RuAl5 (P-62m)

The starting structure is a calculated one from the Alexandria database (agm003195679).

The geometry is from r2SCAN (our DFT code, 500 eV cutoff) under symmetry constraints. Values from the hybrid HSE06 (our DFT code) follow a separate relaxation.

Computing times, on virtual CPUs of a shared AMD EPYC server
Method | k-points | One run
r2SCAN (our DFT code) | 10×10×9 | 25 s on 1 CPU
MS1 (VASP) | 10×10×9 | not given
r2SCAN+rVV10 (VASP) | 10×10×9 | not given
HSE06 (our DFT code) | 8×8×7 | 50 s on 2 CPUs
HISS (our DFT code) | 8×8×7 | 51 s on 2 CPUs
PBEsol+DMFT (w2dynamics) | 12×14×14 | not given
One run is the wall time to compute the 6-atom cell from scratch, at fixed geometry with those k-points, plus any analysis of its bands, orbitals and charges, which differs between methods. DMFT's k-points and times are for primitive cells, which can have fewer atoms, and one run covers its bands and all the iterations of its loop.

The plasma energy is the unscreened one, from the bands' slopes on the Fermi surface, which was sampled on a fine grid of its own, and not on the k-mesh. It is not the plasmon's energy, which is shifted by transitions between bands. Among metals that have been measured, Drude fits to optical data mostly come within 10% of such values for simple and noble metals. They are up to about 40% lower for transition metals and their compounds, and lower still for strongly correlated ones. The mean over directions is a root mean square. The resistivity is only the part that phonons cause in a perfect, ordered crystal, by the Boltzmann equation with harmonic phonons and no thermal expansion. ABINIT's is scaled to our DFT code's PBEsol plasma energy. In tests, half of 74 compounds measured 1.1 to 2 times r2SCAN's value, or 1.2 to 2.1 times PBEsol's, in part from their defects. A quarter measured more, carbides often several times as much, and a few about a third less than was computed. The mean over directions is the inverse of the mean conductivity, and is near a polycrystal's value. HSE06 tends to make a metal's bands too wide and its moments too large, so a GGA is often nearer to measurement.

{"space_group": "P-62m (No. 189)", "abc_angstrom": [4.748, 4.748, 4.492], "angles": [90, 90, 120], "sites": [["Al", "2c", 0.3333, 0.6667, 0], ["Al", "3g", 0, 0.3186, 0.5], ["Ru", "1a", 0, 0, 0]]}

At 0 K, r2SCAN finds no imaginary vibration in a supercell of 162 atoms.

Formation energy (eV/atom): r2SCAN gives −0.339, HSE06 gives −0.370
Volume per atom (Å³): r2SCAN gives 14.62, HSE06 gives 14.65
Resistivity from phonons at 300 K (mean over directions), in μΩ cm: r2SCAN gives 36.2
Drude plasma energy (mean over directions), in eV: r2SCAN gives 4.19

It has no band gap in r2SCAN, and the states at the Fermi level are mainly Al p, Ru d and Al s. It has none in HSE06 or HISS either. Dynamical mean-field theory (PBEsol+DMFT in w2dynamics; U = 4.7 eV and J = 0.62 eV on Ru d) describes the paramagnet at 600 K. Such results depend on U and J. The paramagnet is a Fermi liquid. It has a mass enhancement of 1.0 and no large unscreened d moment.